Relaxed structures: Ca3Pt2In3

In Ca3Pt2In3, one Pt atom in 6 was replaced by Pd or Ir. All runs used one cell of 24 atoms, in which the atoms and the lattice relaxed.

Ca3Pt2In3 (P31m), relaxed in r2SCAN:
{"group": "P31m", "cell": {"a": 7.467, "c": 4.038}, "sites": [["Ca", "3c", 0, 0.4084, 0], ["In", "3c", 0, 0.7507, 0.5002], ["Pt", "2b", "1/3", "2/3", 0.4998]]}

Ca3Pt2In3 (P31m), relaxed in PBEsol:
{"group": "P31m", "cell": {"a": 7.41, "c": 3.979}, "sites": [["Ca", "3c", 0, 0.4092, 0], ["In", "3c", 0, 0.7524, 0.5002], ["Pt", "2b", "1/3", "2/3", 0.4997]]}

Ca3Pt2In3 (P31m), relaxed in r2SCAN+rVV10+SOC:
{"group": "P31m", "cell": {"a": 7.416, "c": 4.018}, "sites": [["Ca", "3c", 0, 0.4079, 0], ["In", "3c", 0, 0.7507, 0.5001], ["Pt", "2b", "1/3", "2/3", 0.4998]]}

Ca3Pt2In3 (P31m), relaxed in HSE06:
{"group": "P31m", "cell": {"a": 7.487, "c": 4.066}, "sites": [["Ca", "3c", 0, 0.4087, 0], ["In", "3c", 0, 0.7506, 0.5002], ["Pt", "2b", "1/3", "2/3", 0.4998]]}

Pd substituting for Pt in Ca3Pt2In3 (P31m), 1 in 6, relaxed in r2SCAN:
{"group": "R3", "cell": {"a": 12.945, "c": 12.088}, "sites": [["Ca", "9b", 0.0606, 0.8643, 0.0002], ["Ca", "9b", 0.0609, 0.8623, 0.3325], ["Ca", "9b", 0.0618, 0.8628, 0.6673], ["In", "9b", 0.1651, 0.4164, 0.8348], ["In", "9b", 0.1654, 0.4162, 0.1661], ["In", "9b", 0.1661, 0.4163, 0.499], ["Pd", "3a", 0, 0, 0.5], ["Pt", "3a", 0, 0, 0.1682], ["Pt", "3a", 0, 0, 0.832], ["Pt", "9b", 0.0003, 0.6669, 0.8334]]}

Pd substituting for Pt in Ca3Pt2In3 (P31m), 1 in 6, relaxed in PBEsol:
{"group": "R3", "cell": {"a": 12.843, "c": 11.92}, "sites": [["Ca", "9b", 0.0601, 0.864, 0.6669], ["Ca", "9b", 0.0606, 0.8623, 0.9991], ["Ca", "9b", 0.0612, 0.8627, 0.334], ["In", "9b", 0.1643, 0.4158, 0.5013], ["In", "9b", 0.1648, 0.4162, 0.8328], ["In", "9b", 0.1649, 0.4157, 0.1658], ["Pd", "3a", 0, 0, 0.1666], ["Pt", "3a", 0, 0, 0.4988], ["Pt", "3a", 0, 0, 0.8347], ["Pt", "9b", 0.0001, 0.6667, 0.5001]]}

Pd substituting for Pt in Ca3Pt2In3 (P31m), 1 in 6, relaxed in r2SCAN+rVV10+SOC:
{"group": "R3", "cell": {"a": 12.862, "c": 12.019}, "sites": [["Ca", "9b", 0.0609, 0.8625, 0.3328], ["Ca", "9b", 0.0609, 0.8644, 0.9999], ["Ca", "9b", 0.062, 0.8628, 0.6673], ["In", "9b", 0.1649, 0.4158, 0.1667], ["In", "9b", 0.1654, 0.4165, 0.8345], ["In", "9b", 0.1661, 0.4161, 0.4987], ["Pd", "3a", 0, 0, 0.5003], ["Pt", "3a", 0, 0, 0.1679], ["Pt", "3a", 0, 0, 0.8319], ["Pt", "9b", 0.0005, 0.6668, 0.8334]]}

Pd substituting for Pt in Ca3Pt2In3 (P31m), 1 in 6, relaxed in HSE06:
{"group": "R3", "cell": {"a": 12.991, "c": 12.159}, "sites": [["Ca", "9b", 0.0603, 0.8643, 0.6668], ["Ca", "9b", 0.0603, 0.8621, 0.9996], ["Ca", "9b", 0.0616, 0.8625, 0.3337], ["In", "9b", 0.1644, 0.4151, 0.8331], ["In", "9b", 0.165, 0.4164, 0.5015], ["In", "9b", 0.1664, 0.4164, 0.1653], ["Pd", "3a", 0, 0, 0.1669], ["Pt", "3a", 0, 0, 0.4982], ["Pt", "3a", 0, 0, 0.835], ["Pt", "9b", 0.001, 0.6673, 0.5]]}

Ir substituting for Pt in Ca3Pt2In3 (P31m), 1 in 6, relaxed in r2SCAN:
{"group": "R3", "cell": {"a": 12.863, "c": 12.259}, "sites": [["Ca", "9b", 0.058, 0.8658, 0.6707], ["Ca", "9b", 0.0623, 0.8619, 0.0003], ["Ca", "9b", 0.0642, 0.8671, 0.3287], ["In", "9b", 0.1622, 0.4149, 0.5084], ["In", "9b", 0.1689, 0.4145, 0.8276], ["In", "9b", 0.1714, 0.4244, 0.1642], ["Ir", "3a", 0, 0, 0.4993], ["Pt", "3a", 0, 0, 0.1631], ["Pt", "3a", 0, 0, 0.8386], ["Pt", "9b", 0.0017, 0.6752, 0.4997]]}

Ir substituting for Pt in Ca3Pt2In3 (P31m), 1 in 6, relaxed in PBEsol:
{"group": "R3", "cell": {"a": 12.776, "c": 12.053}, "sites": [["Ca", "9b", 0.0578, 0.8655, 0.3364], ["Ca", "9b", 0.0617, 0.8617, 0.6669], ["Ca", "9b", 0.0629, 0.8665, 0.9965], ["In", "9b", 0.1623, 0.4149, 0.1738], ["In", "9b", 0.1671, 0.4145, 0.4948], ["In", "9b", 0.1695, 0.4224, 0.8315], ["Ir", "3a", 0, 0, 0.1658], ["Pt", "3a", 0, 0, 0.505], ["Pt", "3a", 0, 0, 0.8298], ["Pt", "9b", 0.0014, 0.6731, 0.1666]]}

Ir substituting for Pt in Ca3Pt2In3 (P31m), 1 in 6, relaxed in r2SCAN+rVV10+SOC:
{"group": "R3", "cell": {"a": 12.763, "c": 12.231}, "sites": [["Ca", "9b", 0.0578, 0.8657, 0.6711], ["Ca", "9b", 0.0625, 0.8617, 0.0002], ["Ca", "9b", 0.0644, 0.867, 0.3284], ["In", "9b", 0.1622, 0.4149, 0.509], ["In", "9b", 0.169, 0.4147, 0.8274], ["In", "9b", 0.1701, 0.4236, 0.164], ["Ir", "3a", 0, 0, 0.4992], ["Pt", "3a", 0, 0, 0.1628], ["Pt", "3a", 0, 0, 0.8389], ["Pt", "9b", 0.0018, 0.6757, 0.4997]]}

Ir substituting for Pt in Ca3Pt2In3 (P31m), 1 in 6, relaxed in HSE06:
{"group": "R3", "cell": {"a": 12.896, "c": 12.35}, "sites": [["Ca", "9b", 0.0571, 0.8657, 0.3384], ["Ca", "9b", 0.0623, 0.8615, 0.6668], ["Ca", "9b", 0.0646, 0.8675, 0.9944], ["In", "9b", 0.1612, 0.4147, 0.1759], ["In", "9b", 0.1701, 0.4144, 0.4937], ["In", "9b", 0.172, 0.4259, 0.8307], ["Ir", "3a", 0, 0, 0.1659], ["Pt", "3a", 0, 0, 0.5062], ["Pt", "3a", 0, 0, 0.829], ["Pt", "9b", 0.002, 0.6776, 0.1663]]}
